Crystal record: Mo3Rh (P63/mmc)

This crystal was built from Ru3Rh (P63/mmc) by replacing Ru by Mo.

Our DFT code relaxed the cell in r2SCAN, with our DFT code's soft PAW datasets, plane waves to 500 eV, Gaussian smearing of 0.1 eV. That geometry also served for the hybrid HSE06 (our DFT code) and the hybrid HISS+SOC (our DFT code). A copy was also relaxed with PBEsol (our DFT code).

Computing times, on virtual CPUs of a shared AMD EPYC server
Method | k-points | One run
r2SCAN (our DFT code) | 9×9×9 | 41 s on 1 CPU
PBEsol (our DFT code) | 9×9×9 | 24 s on 1 CPU
OFR2 (VASP) | 9×9×9 | not given
r2SCAN+SOC (our DFT code) | 9×9×9 | 79 s on 2 CPUs
HSE06 (our DFT code) | 7×7×7 | 36 s on 8 CPUs
HISS+SOC (our DFT code) | 7×7×7 | 3 min on 16 CPUs
One run is the wall time to compute the 8-atom cell from scratch, at fixed geometry with those k-points, plus any analysis of its bands, orbitals and charges, which differs between methods.

A machine-learned potential finds that this structure, once disturbed, distorts and gains at least 32 meV per atom. HSE06 tends to make a metal's bands too wide and its moments too large, so a GGA is often nearer to measurement. HISS+SOC tends to make a metal's bands too wide and its moments too large, so a GGA is often nearer to measurement. HISS is a doubly range-separated hybrid on PBE, with exact exchange only at middle range. The density of states is a broadened average over interpolated bands, and can be 20% or more from the value at the Fermi level itself.

The crystal is hexagonal, P63/mmc (No. 194), with a = 5.690 Å, c = 4.336 Å. Its sites are Mo 6h (0.1617, 0.3235, 1/4); Rh 2d (2/3, 1/3, 1/4).

Property | Method and value
Formation energy (eV/atom) | r2SCAN gives 0.150, PBEsol gives 0.104
Volume per atom (Å³) | r2SCAN gives 15.20, PBEsol gives 14.90
Density of states at E_F (states/eV per atom) | r2SCAN gives 1.12, HSE06 gives 0.93, PBEsol gives 1.24, HISS+SOC gives 0.94
Highest phonon at Γ (cm⁻¹) | PBEsol gives 230

It has no band gap in r2SCAN, and the states at the Fermi level are mainly Mo d. It has none in HSE06 or HISS+SOC either.

At 0 K, PBEsol finds it unstable against strain. In r2SCAN it is unstable against its elements.